Relaxed structures: Ga2AlP3

In Ga2AlP3, every P atom was replaced by N, As or Sb. Each began in the structure of Ga2AlP3, and the atoms and the lattice relaxed within its symmetry.

Ga2AlP3 (Cm), relaxed in PBEsol (VASP):
{"group": "Cm", "cell": {"a": 16.789, "b": 3.855, "c": 7.708, "beta": 103.28}, "sites": [["Al", "2a", 0.3332, 0, 0.6664], ["Al", "2a", 0.4999, 0.5, 0.0002], ["Ga", "2a", 0.0004, 0, 0.4995], ["Ga", "2a", 0.1666, 0.5, 0.3335], ["Ga", "2a", 0.1667, 0.5, 0.8331], ["Ga", "2a", 0.3331, 0, 0.1673], ["P", "2a", 0.0834, 0, 0.7914], ["P", "2a", 0.0837, 0, 0.2918], ["P", "2a", 0.2498, 0.5, 0.6246], ["P", "2a", 0.2498, 0.5, 0.1252], ["P", "2a", 0.4163, 0, 0.9589], ["P", "2a", 0.417, 0, 0.4581]]}

Ga2AlN3 (Cm), relaxed in PBEsol (VASP):
{"group": "Cm", "cell": {"a": 13.729, "b": 3.153, "c": 6.304, "beta": 103.26}, "sites": [["Al", "2a", 0.0007, 0, 0.0017], ["Al", "2a", 0.1664, 0.5, 0.3315], ["Ga", "2a", 0.001, 0, 0.4991], ["Ga", "2a", 0.1653, 0.5, 0.8343], ["Ga", "2a", 0.3333, 0, 0.1671], ["Ga", "2a", 0.3334, 0, 0.6661], ["N", "2a", 0.081, 0.5, 0.0466], ["N", "2a", 0.0857, 0.5, 0.5373], ["N", "2a", 0.2465, 0, 0.3726], ["N", "2a", 0.2494, 0, 0.8752], ["N", "2a", 0.4181, 0.5, 0.2045], ["N", "2a", 0.4192, 0.5, 0.714]]}

Ga2AlAs3 (Cm), relaxed in PBEsol (VASP):
{"group": "Cm", "cell": {"a": 17.463, "b": 4.012, "c": 8.022, "beta": 103.28}, "sites": [["Al", "2a", 0.3332, 0, 0.6666], ["Al", "2a", 0.4998, 0.5, 0.0002], ["As", "2a", 0.0833, 0, 0.7916], ["As", "2a", 0.0836, 0, 0.2915], ["As", "2a", 0.2499, 0.5, 0.1251], ["As", "2a", 0.25, 0.5, 0.6248], ["As", "2a", 0.4165, 0, 0.9585], ["As", "2a", 0.4169, 0, 0.4584], ["Ga", "2a", 0.0004, 0, 0.4995], ["Ga", "2a", 0.1666, 0.5, 0.8329], ["Ga", "2a", 0.1667, 0.5, 0.3336], ["Ga", "2a", 0.3332, 0, 0.1672]]}

Ga2AlSb3 (Cm), relaxed in PBEsol (VASP):
{"group": "Cm", "cell": {"a": 18.882, "b": 4.341, "c": 8.679, "beta": 103.29}, "sites": [["Al", "2a", 0.0001, 0, 0.9995], ["Al", "2a", 0.1668, 0.5, 0.3339], ["Ga", "2a", 0.1671, 0.5, 0.8324], ["Ga", "2a", 0.3333, 0, 0.6665], ["Ga", "2a", 0.3334, 0, 0.1669], ["Ga", "2a", 0.4994, 0.5, 0.5008], ["Sb", "2a", 0.0826, 0.5, 0.5425], ["Sb", "2a", 0.084, 0.5, 0.0404], ["Sb", "2a", 0.2502, 0, 0.8748], ["Sb", "2a", 0.2506, 0, 0.3757], ["Sb", "2a", 0.4159, 0.5, 0.7076], ["Sb", "2a", 0.4165, 0.5, 0.2091]]}

Ga2AlAs3 (Cm), held on the lattice of Ga2AlP3, relaxed in PBEsol (VASP):
{"group": "Cm", "cell": {"a": 16.789, "b": 3.855, "c": 7.708, "beta": 103.28}, "sites": [["Al", "2a", 0.0003, 0, 0.0002], ["Al", "2a", 0.1667, 0.5, 0.3333], ["As", "2a", 0.0829, 0.5, 0.5414], ["As", "2a", 0.0837, 0.5, 0.041], ["As", "2a", 0.25, 0, 0.3754], ["As", "2a", 0.2501, 0, 0.8749], ["As", "2a", 0.4164, 0.5, 0.7089], ["As", "2a", 0.4167, 0.5, 0.2086], ["Ga", "2a", 0.1669, 0.5, 0.8322], ["Ga", "2a", 0.3333, 0, 0.167], ["Ga", "2a", 0.3334, 0, 0.6665], ["Ga", "2a", 0.4995, 0.5, 0.5008]]}
